Relaxed structures: TaNi

One point defect at a time was put into TaNi: Ni vacancy; Ta-on-Ni antisite. The perfect cell has 32 atoms. Its lattice was held, and the atoms relaxed.

TaNi (P4/mmm), relaxed in PBEsol:
{"group": "P4/mmm", "cell": {"a": 2.729, "c": 3.716}, "sites": [["Ni", "1d", 0.5, 0.5, 0.5], ["Ta", "1a", 0, 0, 0]]}

A neutral Ni vacancy in TaNi (P4/mmm), 32-atom cell, relaxed in r2SCAN:
{"group": "I4/mmm", "cell": {"a": 7.742, "c": 14.976}, "sites": [["Ni", "2a", 0, 0, 0], ["Ni", "4c", 0, 0.5, 0], ["Ni", "4d", 0, 0.5, 0.25], ["Ni", "4e", 0, 0, 0.2531], ["Ni", "8f", 0.25, 0.25, 0.25], ["Ni", "8h", 0.2391, 0.2391, 0], ["Ta", "16n", 0, 0.2481, 0.3804], ["Ta", "16n", 0, 0.2524, 0.1275]]}

A neutral Ni vacancy in TaNi (P4/mmm), 32-atom cell, relaxed in PBEsol:
{"group": "I4/mmm", "cell": {"a": 7.72, "c": 14.864}, "sites": [["Ni", "2a", 0, 0, 0], ["Ni", "4c", 0, 0.5, 0], ["Ni", "4d", 0, 0.5, 0.25], ["Ni", "4e", 0, 0, 0.2526], ["Ni", "8f", 0.25, 0.25, 0.25], ["Ni", "8h", 0.2389, 0.2389, 0], ["Ta", "16n", 0, 0.2476, 0.3805], ["Ta", "16n", 0, 0.2527, 0.1275]]}

A neutral Ta-on-Ni antisite in TaNi (P4/mmm), 32-atom cell, relaxed in r2SCAN:
{"group": "I4/mmm", "cell": {"a": 7.742, "c": 14.976}, "sites": [["Ni", "2a", 0, 0, 0], ["Ni", "4c", 0, 0.5, 0], ["Ni", "4d", 0, 0.5, 0.25], ["Ni", "4e", 0, 0, 0.2511], ["Ni", "8f", 0.25, 0.25, 0.25], ["Ni", "8h", 0.2438, 0.2438, 0], ["Ta", "2b", 0, 0, 0.5], ["Ta", "16n", 0, 0.2465, 0.1239], ["Ta", "16n", 0, 0.2571, 0.3707]]}

A neutral Ta-on-Ni antisite in TaNi (P4/mmm), 32-atom cell, relaxed in PBEsol:
{"group": "I4/mmm", "cell": {"a": 7.72, "c": 14.864}, "sites": [["Ni", "2a", 0, 0, 0], ["Ni", "4c", 0, 0.5, 0], ["Ni", "4d", 0, 0.5, 0.25], ["Ni", "4e", 0, 0, 0.2515], ["Ni", "8f", 0.25, 0.25, 0.25], ["Ni", "8h", 0.2431, 0.2431, 0], ["Ta", "2b", 0, 0, 0.5], ["Ta", "16n", 0, 0.2466, 0.1243], ["Ta", "16n", 0, 0.2571, 0.3712]]}
